Relaxed structures: ZrRh2Cu

In ZrRh2Cu, one Cu atom in 8 was replaced by Li, Co or Ni. All runs used one cell of 32 atoms, in which the atoms and the lattice relaxed.

Li substituting for Cu in ZrRh2Cu (Fm-3m), 1 in 8, relaxed in r2SCAN:
{"group": "Fm-3m", "cell": {"a": 12.433}, "sites": [["Cu", "4a", 0, 0, 0], ["Cu", "24d", 0, 0.25, 0.25], ["Li", "4b", 0, 0, 0.5], ["Rh", "32f", 0.1248, 0.1248, 0.3752], ["Rh", "32f", 0.1251, 0.1251, 0.1251], ["Zr", "8c", 0.25, 0.25, 0.25], ["Zr", "24e", 0, 0, 0.2486]]}

Li substituting for Cu in ZrRh2Cu (Fm-3m), 1 in 8, relaxed in PBEsol:
{"group": "Fm-3m", "cell": {"a": 12.354}, "sites": [["Cu", "4a", 0, 0, 0], ["Cu", "24d", 0, 0.25, 0.25], ["Li", "4b", 0, 0, 0.5], ["Rh", "32f", 0.1248, 0.1248, 0.3752], ["Rh", "32f", 0.1251, 0.1251, 0.1251], ["Zr", "8c", 0.25, 0.25, 0.25], ["Zr", "24e", 0, 0, 0.2487]]}

Co substituting for Cu in ZrRh2Cu (Fm-3m), 1 in 8, spin-polarized, relaxed in r2SCAN (doubtful: the run may have ended in a false, metastable or unconverged electronic or spin state):
{"group": "Fm-3m", "cell": {"a": 12.444}, "sites": [["Co", "4b", 0, 0, 0.5], ["Cu", "4a", 0, 0, 0], ["Cu", "24d", 0, 0.25, 0.25], ["Rh", "32f", 0.1229, 0.1229, 0.3771], ["Rh", "32f", 0.1259, 0.1259, 0.1259], ["Zr", "8c", 0.25, 0.25, 0.25], ["Zr", "24e", 0, 0, 0.2463]]}

Co substituting for Cu in ZrRh2Cu (Fm-3m), 1 in 8, spin-polarized, relaxed in PBEsol:
{"group": "Fm-3m", "cell": {"a": 12.356}, "sites": [["Co", "4b", 0, 0, 0.5], ["Cu", "4a", 0, 0, 0], ["Cu", "24d", 0, 0.25, 0.25], ["Rh", "32f", 0.1233, 0.1233, 0.3767], ["Rh", "32f", 0.1258, 0.1258, 0.1258], ["Zr", "8c", 0.25, 0.25, 0.25], ["Zr", "24e", 0, 0, 0.2474]]}

Ni substituting for Cu in ZrRh2Cu (Fm-3m), 1 in 8, spin-polarized, relaxed in r2SCAN:
{"group": "Fm-3m", "cell": {"a": 12.43}, "sites": [["Cu", "4a", 0, 0, 0], ["Cu", "24d", 0, 0.25, 0.25], ["Ni", "4b", 0, 0, 0.5], ["Rh", "32f", 0.1237, 0.1237, 0.3763], ["Rh", "32f", 0.1256, 0.1256, 0.1256], ["Zr", "8c", 0.25, 0.25, 0.25], ["Zr", "24e", 0, 0, 0.2485]]}

Ni substituting for Cu in ZrRh2Cu (Fm-3m), 1 in 8, spin-polarized, relaxed in PBEsol:
{"group": "Fm-3m", "cell": {"a": 12.349}, "sites": [["Cu", "4a", 0, 0, 0], ["Cu", "24d", 0, 0.25, 0.25], ["Ni", "4b", 0, 0, 0.5], ["Rh", "32f", 0.124, 0.124, 0.376], ["Rh", "32f", 0.1254, 0.1254, 0.1254], ["Zr", "8c", 0.25, 0.25, 0.25], ["Zr", "24e", 0, 0, 0.2491]]}
